Computed properties of Pb4CdSTe4 (R3m)

The starting structure is that of PbTe (Fm-3m), with 1/5 of the Te replaced by S and 1/5 of the Pb replaced by Cd in one ordered arrangement.

How was it computed?
r2SCAN: meta-GGA DFT (VASP), gave the structure
HSE06: hybrid DFT (VASP), at the r2SCAN geometry
PBEsol: plane-wave DFT (Quantum ESPRESSO), relaxed for itself

Computing times, on virtual CPUs of a shared Intel Xeon server
Method | k-points | One run
r2SCAN (VASP) | 7×7×7 | not given
PBEsol (Quantum ESPRESSO) | 7×7×7 | 5.2 min on 8 CPUs
SCAN (VASP) | 7×7×7 | not given
HSE06 (VASP) | 4×4×4 | not given
One run is the wall time to compute the 10-atom cell from scratch, at fixed geometry with those k-points, plus any analysis of its bands, orbitals and charges, which differs between methods.

Spin-orbit coupling is left out of the properties listed below, though the crystal holds Pb and Te. The formation energy's elemental references include the S8 molecule.

Where are the atoms?
data_Pb4CdSTe4
_symmetry_space_group_name_H-M 'R3m'
_symmetry_Int_Tables_number 160
_cell_length_a 4.479
_cell_length_b 4.479
_cell_length_c 54.706
_cell_angle_alpha 90
_cell_angle_beta 90
_cell_angle_gamma 120
loop_
_atom_site_label
_atom_site_fract_x
_atom_site_fract_y
_atom_site_fract_z
S1 0 0 0.7981
Cd1 0 0 0.7026
Te1 0 0 0.0056
Te2 0 0 0.3995
Te3 0 0 0.1961
Te4 0 0 0.6007
Pb1 0 0 0.1025
Pb2 0 0 0.4936
Pb3 0 0 0.8984
Pb4 0 0 0.3028

Cd has 6 Te at 3.07 Å.

What is known of its stability?
At 0 K, the machine-learned potential PET-OMat-S finds no imaginary vibration in a supercell of 40 atoms.

What does the calculation predict?
Band gap (eV): r2SCAN gives 0.81, HSE06 gives 1.03, PBEsol gives 0.42
Formation energy (eV/atom): r2SCAN gives −0.508, PBEsol gives −0.376
Volume per atom (Å³): r2SCAN gives 31.68, PBEsol gives 30.30
Harmonic-mean electron mass (m_e): PBEsol gives 0.161
Harmonic-mean hole mass (m_e): r2SCAN gives 0.25, PBEsol gives 0.20

In r2SCAN the gap is indirect; the valence edge is mainly Te p and Pb s.